Computed properties of BaSrCa2Zr2Ti2O12 (R3m)

BaSrCa2Zr2Ti2O12 was derived from BaSr3Zr2Ti2O12 (R3m) by replacing 66.7% of the Sr by Ca in an ordered pattern.

VASP relaxed the cell in r2SCAN, with PBE PAW potentials (O, Ca_sv, Ti_sv, Sr_sv, Zr_sv, Ba_sv_GW), a 520 eV cutoff, Gaussian smearing of 0.02 eV. That geometry also served for the hybrid HSE06 (VASP). A copy was also relaxed with PBEsol (VASP).

Computing times, on virtual CPUs of a shared Intel Xeon server
Method | k-points | One run
r2SCAN (VASP) | 5×5×5 | 3.9 min on 4 CPUs
PBEsol (VASP) | 5×5×5 | 4.5 min on 2 CPUs
TASK (VASP) | 5×5×5 | 38 min on 2 CPUs
LAK (VASP) | 5×5×5 | 13 min on 2 CPUs
HSE06 (VASP) | 3×3×3 | 18 min on 16 CPUs
One run is the wall time to compute the 20-atom cell from scratch, at fixed geometry with those k-points, plus any analysis of its bands, orbitals and charges, which differs between methods.

A machine-learned potential finds that this structure, once disturbed, distorts and gains at least 35 meV per atom.

The crystal is trigonal, R3m (No. 160, hexagonal axes), with a = 5.684 Å, c = 28.291 Å. Its sites are O 9b (0.1669, 0.3337, 0.3283), 9b (0.1660, 0.3319, 0.0852), 9b (0.0019, 0.5009, 0.2498), 9b (0.3520, 0.1760, 0.1695); Ti 3a (0, 0, 0.8820), 3a (0, 0, 0.6274); Ca 3a (0, 0, 0.7706), 3a (0, 0, 0.2598); Sr 3a (0, 0, 0.5099); Zr 3a (0, 0, 0.3777), 3a (0, 0, 0.1310); Ba 3a (0, 0, 0.0019).

At 0 K, the machine-learned potential SevenNet-l3i5 finds it unstable, with imaginary vibration at the zone centre (down to 179i cm⁻¹).

Property | Method and value
Band gap (eV) | r2SCAN gives 2.98, HSE06 gives 4.06, PBEsol gives 2.56
Formation energy (eV/atom) | r2SCAN gives −3.488, PBEsol gives −3.276
Volume per atom (Å³) | r2SCAN gives 13.19, PBEsol gives 13.03
Harmonic-mean electron mass (m_e) | r2SCAN gives 1.038, PBEsol gives 0.958
Harmonic-mean hole mass (m_e) | r2SCAN gives 1.41, PBEsol gives 1.37

In r2SCAN the gap is direct; the valence edge is mainly O p; the conduction edge is mainly Ti d.